Relaxed structures: TaSTe

One point defect at a time was put into TaSTe: Te vacancy; Ta vacancy. The perfect cell has 24 atoms. Its lattice was held, and the atoms relaxed.

TaSTe (I-4m2), relaxed in PBEsol:
{"group": "I-4m2", "cell": {"a": 7.383, "c": 10.441}, "sites": [["S", "8i", 0, 0.256, 0.8719], ["Ta", "8i", 0, 0.1989, 0.0994], ["Te", "8i", 0, 0.255, 0.3725]]}

A neutral Te vacancy in TaSTe (I-4m2), 24-atom cell, relaxed in PBEsol:
23
Lattice="0 -5.2205 -5.2205 0 -5.2205 5.2205 -10.4411 0 0" pbc="T T T"
Ta -9.507 -4.197 -4.197
S -1.374 -3.968 -3.968
Te -3.888 -6.466 -3.877
Te -1.42 -6.615 -1.395
Te -9.037 -3.917 -1.433
S -1.291 -1.409 -1.409
S -6.628 -6.474 -1.253
S -3.905 -3.87 -1.286
Te -6.485 -1.313 -1.313
Te -3.888 -9.097 -1.245
Ta -9.349 -1.05 -1.05
Ta -4.274 -6.255 -1.034
Ta -6.279 -4.098 -0.889
Ta -1.053 -1.147 0.968
Ta -6.279 -6.109 1.123
Ta -4.098 -4.12 1.101
Te -1.262 -3.982 1.239
Te -9.037 -6.654 1.303
S -9.114 -1.345 1.327
S -3.905 -6.507 1.35
S -6.5 -3.784 1.437
S -9.114 -3.894 3.876
Ta -1.053 -4.253 4.074

A neutral Ta vacancy in TaSTe (I-4m2), 24-atom cell, relaxed in PBEsol:
23
Lattice="0 -5.2205 -5.2205 0 -5.2205 5.2205 -10.4411 0 0" pbc="T T T"
Te -3.781 -6.541 -3.768
Te -6.676 -3.812 -3.349
Te -8.85 -3.834 -1.561
Te -1.481 -6.641 -1.479
S -3.999 -4.081 -1.165
Te -3.913 -9.211 -1.136
S -6.636 -6.611 -1.054
Ta -4.379 -6.4 -0.859
Ta -9.322 -9.388 0.874
Ta -0.905 -1.175 0.89
Te -9.328 -6.478 1.123
S -1.245 -9.219 1.193
Ta -4.26 -4.073 1.154
Te -1.314 -3.996 1.187
S -9 -1.33 1.175
Ta -6.645 -6.124 1.359
S -6.557 -3.775 1.419
S -4.102 -6.482 1.487
S -9.155 -3.757 3.729
S -1.187 -6.644 3.761
Ta -9.197 -6.173 3.968
Ta -1.045 -4.255 4.001
Te -6.401 -6.273 4.105
